Relaxed structures: NbMoS4

Sheets with different numbers of (100) layers were taken from layered NbMoS4, stacked as in the bulk. Indices refer to the conventional cell of the ordered crystal (Cm). On the hexagonal axes of the simpler crystal in which Nb and Mo aren't told apart, (100) is of the type {0001}. Each sheet stands free in vacuum, and its atoms and in-plane lattice relaxed.

NbMoS4 (Cm), relaxed in r2SCAN+D3(BJ) (VASP):
{"group": "Cm", "cell": {"a": 12.144, "b": 3.259, "c": 5.657, "beta": 99.06}, "sites": [["Mo", "2a", 0.0005, 0, 0.0034], ["Nb", "2a", 0.0005, 0.5, 0.4959], ["S", "2a", 0.1273, 0.5, 0.8811], ["S", "2a", 0.1299, 0, 0.373], ["S", "2a", 0.3705, 0.5, 0.2852], ["S", "2a", 0.3733, 0, 0.7954]]}

NbMoS4 (Cm), relaxed in rev-vdW-DF2 (Quantum ESPRESSO):
{"group": "Cm", "cell": {"a": 12.117, "b": 3.257, "c": 5.651, "beta": 98.98}, "sites": [["Mo", "2a", 0.0005, 0, 0.0028], ["Nb", "2a", 0.0005, 0.5, 0.4968], ["S", "2a", 0.129, 0.5, 0.8814], ["S", "2a", 0.1314, 0, 0.3729], ["S", "2a", 0.369, 0.5, 0.2849], ["S", "2a", 0.3715, 0, 0.7952]]}

NbMoS4 (Cm), relaxed in LDA (VASP):
{"group": "Cm", "cell": {"a": 11.739, "b": 3.211, "c": 5.572, "beta": 99.07}, "sites": [["Mo", "2a", 0.0006, 0, 0.0027], ["Nb", "2a", 0.0006, 0.5, 0.4972], ["S", "2a", 0.132, 0.5, 0.882], ["S", "2a", 0.1344, 0, 0.3734], ["S", "2a", 0.3659, 0.5, 0.2841], ["S", "2a", 0.3685, 0, 0.7946]]}

A sheet of NbMoS4 (Cm), 1 layer, relaxed in r2SCAN+D3(BJ) (VASP):
6
Lattice="5.6678 0 0 0 3.2691 0 0 0 16.1396" pbc="T T F"
S 3.803 0 6.513
S 0.915 1.635 6.546
Mo 5.649 0 8.068
Nb 2.863 1.635 8.068
S 3.803 0 9.624
S 0.915 1.635 9.591

A sheet of NbMoS4 (Cm), 1 layer, relaxed in rev-vdW-DF2 (Quantum ESPRESSO):
6
Lattice="5.652 0 0 0 3.2608 0 0 0 16.1396" pbc="T T F"
S 3.794 0 6.499
S 0.912 1.63 6.528
Mo 5.637 0 8.068
Nb 2.849 1.63 8.068
S 3.794 0 9.638
S 0.912 1.63 9.609

A sheet of NbMoS4 (Cm), 1 layer, relaxed in LDA (VASP):
6
Lattice="5.5736 0 0 0 3.2168 0 0 0 16.1396" pbc="T T F"
S 3.742 0 6.514
S 0.899 1.608 6.541
Mo 5.559 0 8.068
Nb 2.808 1.608 8.068
S 3.742 0 9.623
S 0.899 1.608 9.596

A sheet of NbMoS4 (Cm), 2 layers, relaxed in r2SCAN+D3(BJ) (VASP):
12
Lattice="5.6622 0 0 0 3.2649 0 0 0 22.1068" pbc="T T F"
S 3.805 0 6.476
S 0.916 1.632 6.511
Mo 5.648 0 8.04
Nb 2.862 1.632 8.033
S 3.802 0 9.587
S 0.921 1.632 9.557
S 5.629 0 12.548
S 2.846 1.632 12.517
Nb 1.909 0 14.07
Mo 4.692 1.632 14.063
S 5.624 0 15.593
S 2.85 1.632 15.63

A sheet of NbMoS4 (Cm), 2 layers, relaxed in rev-vdW-DF2 (Quantum ESPRESSO):
12
Lattice="5.6501 0 0 0 3.2586 0 0 0 22.1068" pbc="T T F"
S 3.796 0 6.47
S 0.911 1.629 6.503
Nb 2.848 1.629 8.041
Mo 5.636 0 8.05
S 3.792 0 9.613
S 0.917 1.629 9.585
S 5.62 0 12.519
S 2.844 1.629 12.492
Nb 1.902 0 14.061
Mo 4.688 1.629 14.052
S 5.614 0 15.601
S 2.849 1.629 15.636

A sheet of NbMoS4 (Cm), 2 layers, relaxed in LDA (VASP):
12
Lattice="5.57 0 0 0 3.2131 0 0 0 22.1068" pbc="T T F"
S 3.745 0 6.579
S 0.897 1.607 6.611
Mo 5.558 0 8.146
Nb 2.807 1.607 8.134
S 3.74 0 9.694
S 0.906 1.607 9.667
S 5.54 0 12.435
S 2.802 1.607 12.412
Nb 1.871 0 13.968
Mo 4.621 1.607 13.955
S 5.531 0 15.494
S 2.81 1.607 15.528
